Magnetic moments of LiMnSiO4 (P212121)

The starting structure is Materials Project mp-1662331.

Method
VASP relaxed the atoms and the lattice in PBE+U, with PBE PAW potentials (Li_sv, O, Si, Mn_pv), a 520 eV cutoff, Gaussian smearing of 0.05 eV, U = 3.9 eV on Mn d and 5×2×4 k-points along the computed cell's own vectors. r2SCAN was run once at that geometry, with no U, from the same starting spins. The spins are collinear and spin–orbit coupling is left out, so no moment has an orbital part. An atom's moment is the part within a sphere round it, so the atoms' moments needn't add up to the cell's. In a test, such moments on V to Ni lay typically 0.2 to 0.4 μB from measured ordered moments. In a test, a search of spin orders like the one below ended with antiparallel spins for three in four known antiferromagnets, and with parallel ones for seven in eight ferromagnets.

Computing times, on virtual CPUs of a shared Intel Xeon server
Method | k-points | Work | Runs | Total CPU time
PBE+U (VASP) | 5×2×4 | 1 cell of 28 atoms, relaxed | 4 | 1.6 h
r2SCAN (VASP) | 5×2×4 | 1 cell of 28 atoms, fixed geometry | 1 | 63 min
A total includes any relaxation, mostly from another method's geometry, and further runs for band edges, spin states, other properties or references, whose cells and meshes can differ.

The PBE+U formation energy is against the pure elements, each relaxed by the same method but with no U on Mn. It includes the fitted corrections of Wang et al. (2021) that the Materials Project uses: −0.687 eV for each O and −1.668 eV for each Mn. In a test on known compounds, such values lay typically 0.05 eV per atom from measured enthalpies, and over 0.18 in one case of ten. It doesn't show whether the crystal is stable against other compounds.

Structure
The crystal is orthorhombic (P212121). Its 28-atom cell in POSCAR format:
LiMnSiO4
1.0
4.8074 0 0.0013
0 10.035 0
-0.0016 0 6.0179
Li O Si Mn
4 16 4 4
Direct
0.7496 0.7044 0.7738
0.2496 0.2015 0.7262
0.7504 0.7015 0.2738
0.2504 0.2044 0.2262
0.4355 0.6421 0.5157
0.9769 0.8068 0.5141
0.5191 0.3747 0.6827
0.4688 0.8628 0.7439
0.9688 0.043 0.7561
0.0645 0.7638 0.0157
0.4769 0.0991 0.9859
0.0191 0.5312 0.8173
0.9809 0.0312 0.1827
0.5231 0.5991 0.0141
0.9355 0.2638 0.9843
0.0312 0.543 0.2439
0.5312 0.3628 0.2561
0.4809 0.8747 0.3173
0.0231 0.3068 0.4859
0.5645 0.1421 0.4843
0.3154 0.7959 0.5223
0.8154 0.11 0.9777
0.1846 0.61 0.0223
0.6846 0.2959 0.4777
0.7698 0.9772 0.4972
0.2698 0.9287 0.0028
0.7302 0.4287 0.9972
0.2302 0.4772 0.5028

Spin moments in μB, in the same order of atoms:
PBE+U: 0.00 0.00 0.00 0.00 −0.03 −0.02 0.01 0.00 0.00 −0.03 −0.02 0.01 0.01 −0.02 −0.03 0.00 0.00 0.01 −0.02 −0.03 0.01 0.01 0.01 0.01 3.90 3.90 3.90 3.90
r2SCAN: 0.00 0.00 0.00 0.00 −0.01 0.00 0.04 0.03 0.03 −0.01 0.00 0.04 0.04 0.00 −0.01 0.03 0.03 0.04 0.00 −0.01 0.01 0.01 0.01 0.01 3.79 3.79 3.79 3.79

Results
Net spin moment of the 28-atom cell: PBE+U gives 16.00 μB, r2SCAN gives 16.00 μB
Formation energy: PBE+U gives −2.645 eV/atom
Volume: PBE+U gives 10.37 Å³ per atom

In PBE+U the state given has parallel spins, and a gap at the computed k-points. Its spins started with sizes of 5 μB on Mn. The crystal was first relaxed from a start with parallel spins, and two other patterns of signs were then tried at that geometry. The first state is the one given. The nearest other had antiparallel spins that cancel, and lay 1 meV per atom of Mn above it. So small a difference leaves the true order open. The relaxation kept the symmetry of the atoms and their starting spins. Any distortions of under 0.02 Å were then averaged out. The crystal started in the space group P21 and ended in P212121.